Relaxed structures: LaYO3

Hydrostatic pressure was applied to LaYO3. The atoms and the lattice relaxed at each pressure.

LaYO3 (P3m1), relaxed in PBE (CP2K):
{"group": "P3m1", "cell": {"a": 3.822, "c": 6.064}, "sites": [["La", "1c", "2/3", "1/3", 0.2316], ["O", "1a", 0, 0, 0.3683], ["O", "1b", "1/3", "2/3", 0.9989], ["O", "1c", "2/3", "1/3", 0.6651], ["Y", "1a", 0, 0, 0.7361]]}

LaYO3 (P3m1), at 1.5 GPa, relaxed in PBEsol (VASP):
{"group": "P3m1", "cell": {"a": 3.771, "c": 5.871}, "sites": [["La", "1c", "2/3", "1/3", 0.2313], ["O", "1a", 0, 0, 0.3662], ["O", "1b", "1/3", "2/3", 0.9973], ["O", "1c", "2/3", "1/3", 0.6646], ["Y", "1a", 0, 0, 0.7406]]}

LaYO3 (P3m1), at 1.5 GPa, relaxed in PBE (CP2K):
{"group": "P3m1", "cell": {"a": 3.812, "c": 6.022}, "sites": [["La", "1c", "2/3", "1/3", 0.2316], ["O", "1a", 0, 0, 0.368], ["O", "1b", "1/3", "2/3", 0.9979], ["O", "1c", "2/3", "1/3", 0.6651], ["Y", "1a", 0, 0, 0.7374]]}

LaYO3 (P3m1), at 3 GPa, relaxed in PBEsol (VASP):
{"group": "P3m1", "cell": {"a": 3.763, "c": 5.831}, "sites": [["La", "1c", "2/3", "1/3", 0.231], ["O", "1a", 0, 0, 0.3658], ["O", "1b", "1/3", "2/3", 0.9966], ["O", "1c", "2/3", "1/3", 0.6649], ["Y", "1a", 0, 0, 0.7417]]}

LaYO3 (P3m1), at 3 GPa, relaxed in PBE (CP2K):
{"group": "P3m1", "cell": {"a": 3.803, "c": 5.981}, "sites": [["La", "1c", "2/3", "1/3", 0.2313], ["O", "1a", 0, 0, 0.3678], ["O", "1b", "1/3", "2/3", 0.997], ["O", "1c", "2/3", "1/3", 0.6653], ["Y", "1a", 0, 0, 0.7385]]}

LaYO3 (P3m1), at 6 GPa, relaxed in PBEsol (VASP):
{"group": "P3m1", "cell": {"a": 3.748, "c": 5.757}, "sites": [["La", "1c", "2/3", "1/3", 0.2302], ["O", "1a", 0, 0, 0.365], ["O", "1b", "1/3", "2/3", 0.9954], ["O", "1c", "2/3", "1/3", 0.6657], ["Y", "1a", 0, 0, 0.7437]]}

LaYO3 (P3m1), at 6 GPa, relaxed in PBE (CP2K):
{"group": "P3m1", "cell": {"a": 3.786, "c": 5.904}, "sites": [["La", "1c", "2/3", "1/3", 0.231], ["O", "1a", 0, 0, 0.3672], ["O", "1b", "1/3", "2/3", 0.9954], ["O", "1c", "2/3", "1/3", 0.6656], ["Y", "1a", 0, 0, 0.7408]]}
